SrCr3O7 (Pmmn)

The starting structure is that of SrV3O7 (Pmmn), with V replaced by Cr.

VASP relaxed the atoms and the lattice in PBE+U, with PBE PAW potentials (O, Cr_pv, Sr_sv), a 520 eV cutoff, Gaussian smearing of 0.05 eV, U = 3.7 eV on Cr d and 4×2×5 k-points along the computed cell's own vectors. r2SCAN was run once at that geometry, with no U, from the same starting spins. Its potential for Cr has the 3p shell in the core. The spins are collinear and spin–orbit coupling is left out, so no moment has an orbital part. An atom's moment is the part within a sphere round it, so the atoms' moments needn't add up to the cell's. In a test, such moments on V to Ni lay typically 0.2 to 0.4 μB from measured ordered moments. In a test, a search of spin orders like the one below ended with antiparallel spins for three in four known antiferromagnets, and with parallel ones for seven in eight ferromagnets.

Computing times, on virtual CPUs of a shared server
Method | k-points | Work | Runs | Total CPU time
PBE+U (VASP) | 4×2×5 | 1 cell of 22 atoms, relaxed | 7 | 3.1 h
r2SCAN (VASP) | 4×2×5 | 1 cell of 22 atoms, fixed geometry | 1 | 62 min
A total includes any relaxation, mostly from another method's geometry, and further runs for band edges, spin states, other properties or references, whose cells and meshes can differ.

A machine-learned potential finds that the relaxed structure, once disturbed, distorts and gains about 10 meV per atom or more. The PBE+U formation energy is against the pure elements, each relaxed by the same method but with no U on Cr. It includes the fitted corrections of Wang et al. (2021) that the Materials Project uses: −0.687 eV for each O and −1.999 eV for each Cr. In a test on known compounds, such values lay typically 0.05 eV per atom from measured enthalpies, and over 0.18 in one case of ten. It doesn't show whether the crystal is stable against other compounds.

The crystal is orthorhombic (Pmmn). Its 22-atom cell in fractional coordinates:
a, b, c = 5.39, 10.702, 5.332 Å; α, β, γ = 90°, 90°, 90°
O 0.5 0 0.6079
O 0 0.5 0.3921
O 0 0.2029 0.5916
O 0.5 0.2971 0.4084
O 0.5 0.7029 0.4084
O 0 0.7971 0.5916
O 0.7382 0.1301 0.0385
O 0.2382 0.3699 0.9615
O 0.7618 0.6301 0.9615
O 0.2618 0.8699 0.0385
O 0.7618 0.3699 0.9615
O 0.2618 0.1301 0.0385
O 0.7382 0.8699 0.0385
O 0.2382 0.6301 0.9615
Cr 0.5 0 0.9261
Cr 0.5 0.2637 0.1031
Cr 0.5 0.7363 0.1031
Cr 0 0.5 0.0739
Cr 0 0.2363 0.8969
Cr 0 0.7637 0.8969
Sr 0 0 0.378
Sr 0.5 0.5 0.622

Spin moments in μB, in the same order of atoms:
PBE+U: −0.22 −0.22 −0.17 −0.17 −0.17 −0.17 −0.05 −0.05 −0.05 −0.05 −0.05 −0.05 −0.05 −0.05 2.38 2.16 2.16 2.38 2.16 2.16 0.02 0.02
r2SCAN: −0.11 −0.11 −0.13 −0.13 −0.13 −0.13 −0.05 −0.05 −0.05 −0.05 −0.05 −0.05 −0.05 −0.05 2.30 2.04 2.04 2.30 2.04 2.04 0.01 0.01

Net spin moment of the 22-atom cell: PBE+U gives 12.00 μB, r2SCAN gives 12.00 μB
Formation energy: PBE+U gives −2.154 eV/atom
Volume: PBE+U gives 13.98 Å³ per atom

In PBE+U the state given has parallel spins, and a gap at the computed k-points. Its spins started with sizes of 4 μB on Cr. The crystal was first relaxed from a start with parallel spins, and two other patterns of signs were then tried at that geometry. The first state is the one given. The nearest other had antiparallel spins that cancel, and lay 20 meV per atom of Cr above it. An order that wasn't tried may lie lower. The relaxation kept the symmetry of the atoms and their starting spins. Any distortions of under 0.02 Å were then averaged out.